Relaxed structures: CoNiAl2

Films of CoNiAl2 with (100) faces were cut to different thicknesses. Each has the bulk's composition, and bare surfaces. Indices refer to the conventional cell of the ordered crystal (Pmma). On the cubic axes of the simpler crystal in which Co and Ni aren't told apart, (100) is of the type {110}. The in-plane lattice was held at the bulk's, and all atoms relaxed.

The (100) surface of CoNiAl2 (Pmma), 4.0 Å film, relaxed in PBEsol (VASP):
8
Lattice="2.806 0 0 0 8.1087 0 0 0 15.0227" pbc="T T F"
Al 1.403 3.012 6.344
Al 1.403 7.128 6.414
Co 0 1.026 6.626
Ni 0 5.057 6.643
Ni 0 3.051 8.379
Co 0 7.083 8.397
Al 1.403 0.981 8.609
Al 1.403 5.097 8.679

The (100) surface of CoNiAl2 (Pmma), 6.1 Å film, relaxed in PBEsol (VASP):
12
Lattice="2.806 0 0 0 8.1087 0 0 0 17.0454" pbc="T T F"
Al 1.403 3.013 6.363
Al 1.403 7.128 6.446
Co 0 1.027 6.608
Ni 0 5.055 6.599
Al 1.403 0.996 8.523
Ni 0 3.055 8.523
Al 1.403 5.097 8.523
Co 0 7.085 8.523
Co 0 1.027 10.437
Ni 0 5.055 10.446
Al 1.403 7.128 10.6
Al 1.403 3.013 10.682

The (100) surface of CoNiAl2 (Pmma), 8.1 Å film, relaxed in PBEsol (VASP):
16
Lattice="2.806 0 0 0 8.1087 0 0 0 19.0682" pbc="T T F"
Al 1.403 3.009 6.358
Al 1.403 7.129 6.452
Co 0 1.026 6.62
Ni 0 5.053 6.591
Al 1.403 0.989 8.527
Ni 0 3.051 8.542
Al 1.403 5.093 8.514
Co 0 7.08 8.551
Co 0 1.029 10.517
Ni 0 5.058 10.526
Al 1.403 7.12 10.541
Al 1.403 3.016 10.555
Co 0 7.082 12.448
Ni 0 3.055 12.477
Al 1.403 0.98 12.616
Al 1.403 5.1 12.71
